Relaxed structures: AgAlS2

In AgAlS2, one Ag atom in 10 was replaced by Ti or Sb. All runs used one cell of 40 atoms, in which the atoms and the lattice relaxed.

Ti substituting for Ag in AgAlS2 (I-42d), 1 in 10, spin-polarized, relaxed in r2SCAN:
{"group": "I-4", "cell": {"a": 12.801, "c": 10.349}, "sites": [["Ag", "2b", 0, 0, 0.5], ["Ag", "8g", 0.0991, 0.6955, 0.9937], ["Ag", "8g", 0.1, 0.2003, 0.2514], ["Al", "2a", 0, 0, 0], ["Al", "2c", 0, 0.5, 0.25], ["Al", "8g", 0.1007, 0.1987, 0.7525], ["Al", "8g", 0.1016, 0.6996, 0.5003], ["S", "8g", 0.0329, 0.8592, 0.8753], ["S", "8g", 0.0376, 0.333, 0.6315], ["S", "8g", 0.0586, 0.3677, 0.125], ["S", "8g", 0.0683, 0.8408, 0.3758], ["S", "8g", 0.2331, 0.2565, 0.8774], ["Ti", "2d", 0, 0.5, 0.75]]}

Ti substituting for Ag in AgAlS2 (I-42d), 1 in 10, spin-polarized, relaxed in PBEsol:
{"group": "I-4", "cell": {"a": 12.57, "c": 10.452}, "sites": [["Ag", "2b", 0, 0, 0.5], ["Ag", "8g", 0.098, 0.3069, 0.0096], ["Ag", "8g", 0.1009, 0.7992, 0.7484], ["Al", "2a", 0, 0, 0], ["Al", "2d", 0, 0.5, 0.75], ["Al", "8g", 0.1014, 0.8023, 0.2463], ["Al", "8g", 0.102, 0.3002, 0.4998], ["S", "8g", 0.0365, 0.1422, 0.1247], ["S", "8g", 0.0379, 0.6648, 0.3665], ["S", "8g", 0.0569, 0.6355, 0.8752], ["S", "8g", 0.0646, 0.1577, 0.6245], ["S", "8g", 0.2368, 0.7466, 0.1207], ["Ti", "2c", 0, 0.5, 0.25]]}

Ti substituting for Ag in AgAlS2 (I-42d), 1 in 10, spin-polarized, relaxed in r2SCAN+D3(BJ)-ATM:
{"group": "I-4", "cell": {"a": 12.752, "c": 10.302}, "sites": [["Ag", "2b", 0, 0, 0.5], ["Ag", "8g", 0.0989, 0.6952, 0.9932], ["Ag", "8g", 0.1002, 0.2004, 0.2517], ["Al", "2a", 0, 0, 0], ["Al", "2c", 0, 0.5, 0.25], ["Al", "8g", 0.1007, 0.1985, 0.7526], ["Al", "8g", 0.1017, 0.6996, 0.5002], ["S", "8g", 0.0333, 0.8591, 0.8752], ["S", "8g", 0.0376, 0.3331, 0.6316], ["S", "8g", 0.0585, 0.3674, 0.125], ["S", "8g", 0.068, 0.841, 0.3758], ["S", "8g", 0.2333, 0.256, 0.8777], ["Ti", "2d", 0, 0.5, 0.75]]}
